Relaxed structures: Li2ZnSi

In Li2ZnSi, every Zn atom was replaced by Be, Mg, Cd or Pb. Each began in the structure of Li2ZnSi, and the atoms and the lattice relaxed within its symmetry.

Li2ZnSi (F-43m), relaxed in WC (GPAW):
{"group": "F-43m", "cell": {"a": 6.011}, "sites": [["Li", "4a", 0, 0, 0], ["Li", "4c", 0.25, 0.25, 0.25], ["Si", "4d", 0.25, 0.25, 0.75], ["Zn", "4b", 0, 0, 0.5]]}

Li2ZnSi (F-43m), relaxed in rSCAN (GPAW):
{"group": "F-43m", "cell": {"a": 6.012}, "sites": [["Li", "4a", 0, 0, 0], ["Li", "4c", 0.25, 0.25, 0.25], ["Si", "4d", 0.25, 0.25, 0.75], ["Zn", "4b", 0, 0, 0.5]]}

Li2ZnSi (F-43m), relaxed in CAM-B3LYP (VASP):
{"group": "F-43m", "cell": {"a": 5.999}, "sites": [["Li", "4a", 0, 0, 0], ["Li", "4c", 0.25, 0.25, 0.25], ["Si", "4d", 0.25, 0.25, 0.75], ["Zn", "4b", 0, 0, 0.5]]}

Li2ZnSi (F-43m), relaxed in vdW-DF-cx (SIESTA):
{"group": "F-43m", "cell": {"a": 6.044}, "sites": [["Li", "4a", 0, 0, 0], ["Li", "4c", 0.25, 0.25, 0.25], ["Si", "4d", 0.25, 0.25, 0.75], ["Zn", "4b", 0, 0, 0.5]]}

Li2BeSi (F-43m), relaxed in PBEsol (VASP):
{"group": "F-43m", "cell": {"a": 5.701}, "sites": [["Be", "4b", 0, 0, 0.5], ["Li", "4a", 0, 0, 0], ["Li", "4c", 0.25, 0.25, 0.25], ["Si", "4d", 0.25, 0.25, 0.75]]}

Li2BeSi (F-43m), relaxed in WC (GPAW):
{"group": "F-43m", "cell": {"a": 5.743}, "sites": [["Be", "4b", 0, 0, 0.5], ["Li", "4a", 0, 0, 0], ["Li", "4c", 0.25, 0.25, 0.25], ["Si", "4d", 0.25, 0.25, 0.75]]}

Li2MgSi (F-43m), relaxed in r2SCAN (VASP):
{"group": "F-43m", "cell": {"a": 6.341}, "sites": [["Li", "4a", 0, 0, 0], ["Li", "4c", 0.25, 0.25, 0.25], ["Mg", "4b", 0, 0, 0.5], ["Si", "4d", 0.25, 0.25, 0.75]]}

Li2MgSi (F-43m), relaxed in PBEsol (VASP):
{"group": "F-43m", "cell": {"a": 6.333}, "sites": [["Li", "4a", 0, 0, 0], ["Li", "4c", 0.25, 0.25, 0.25], ["Mg", "4b", 0, 0, 0.5], ["Si", "4d", 0.25, 0.25, 0.75]]}

Li2MgSi (F-43m), relaxed in WC (GPAW):
{"group": "F-43m", "cell": {"a": 6.362}, "sites": [["Li", "4a", 0, 0, 0], ["Li", "4c", 0.25, 0.25, 0.25], ["Mg", "4b", 0, 0, 0.5], ["Si", "4d", 0.25, 0.25, 0.75]]}

Li2CdSi (F-43m), relaxed in PBEsol (VASP):
{"group": "F-43m", "cell": {"a": 6.3}, "sites": [["Cd", "4b", 0, 0, 0.5], ["Li", "4a", 0, 0, 0], ["Li", "4c", 0.25, 0.25, 0.25], ["Si", "4d", 0.25, 0.25, 0.75]]}

Li2CdSi (F-43m), relaxed in WC (GPAW):
{"group": "F-43m", "cell": {"a": 6.321}, "sites": [["Cd", "4b", 0, 0, 0.5], ["Li", "4a", 0, 0, 0], ["Li", "4c", 0.25, 0.25, 0.25], ["Si", "4d", 0.25, 0.25, 0.75]]}

Li2CdSi (F-43m), relaxed in CAM-B3LYP (VASP):
{"group": "F-43m", "cell": {"a": 6.325}, "sites": [["Cd", "4b", 0, 0, 0.5], ["Li", "4a", 0, 0, 0], ["Li", "4c", 0.25, 0.25, 0.25], ["Si", "4d", 0.25, 0.25, 0.75]]}

Li2PbSi (F-43m), unstable to distortion according to a learned potential, relaxed in PBEsol (VASP):
{"group": "F-43m", "cell": {"a": 6.834}, "sites": [["Li", "4a", 0, 0, 0], ["Li", "4c", 0.25, 0.25, 0.25], ["Pb", "4b", 0, 0, 0.5], ["Si", "4d", 0.25, 0.25, 0.75]]}

Li2PbSi (F-43m), unstable to distortion according to a learned potential, relaxed in WC (GPAW):
{"group": "F-43m", "cell": {"a": 6.858}, "sites": [["Li", "4a", 0, 0, 0], ["Li", "4c", 0.25, 0.25, 0.25], ["Pb", "4b", 0, 0, 0.5], ["Si", "4d", 0.25, 0.25, 0.75]]}

Li2PbSi (F-43m), unstable to distortion according to a learned potential, relaxed in rSCAN (GPAW):
{"group": "F-43m", "cell": {"a": 6.912}, "sites": [["Li", "4a", 0, 0, 0], ["Li", "4c", 0.25, 0.25, 0.25], ["Pb", "4b", 0, 0, 0.5], ["Si", "4d", 0.25, 0.25, 0.75]]}

Li2PbSi (F-43m), unstable to distortion according to a learned potential, relaxed in vdW-DF-cx (SIESTA):
{"group": "F-43m", "cell": {"a": 6.923}, "sites": [["Li", "4a", 0, 0, 0], ["Li", "4c", 0.25, 0.25, 0.25], ["Pb", "4b", 0, 0, 0.5], ["Si", "4d", 0.25, 0.25, 0.75]]}

Li2CdSi (F-43m), held on the lattice of Li2ZnSi, relaxed in r2SCAN (VASP):
{"group": "F-43m", "cell": {"a": 6.001}, "sites": [["Cd", "4b", 0, 0, 0.5], ["Li", "4a", 0, 0, 0], ["Li", "4c", 0.25, 0.25, 0.25], ["Si", "4d", 0.25, 0.25, 0.75]]}

Li2CdSi (F-43m), held on the lattice of Li2ZnSi, relaxed in PBEsol (VASP):
{"group": "F-43m", "cell": {"a": 5.977}, "sites": [["Cd", "4b", 0, 0, 0.5], ["Li", "4a", 0, 0, 0], ["Li", "4c", 0.25, 0.25, 0.25], ["Si", "4d", 0.25, 0.25, 0.75]]}

Li2CdSi (F-43m), held on the lattice of Li2ZnSi, relaxed in WC (GPAW):
{"group": "F-43m", "cell": {"a": 6.01}, "sites": [["Cd", "4b", 0, 0, 0.5], ["Li", "4a", 0, 0, 0], ["Li", "4c", 0.25, 0.25, 0.25], ["Si", "4d", 0.25, 0.25, 0.75]]}
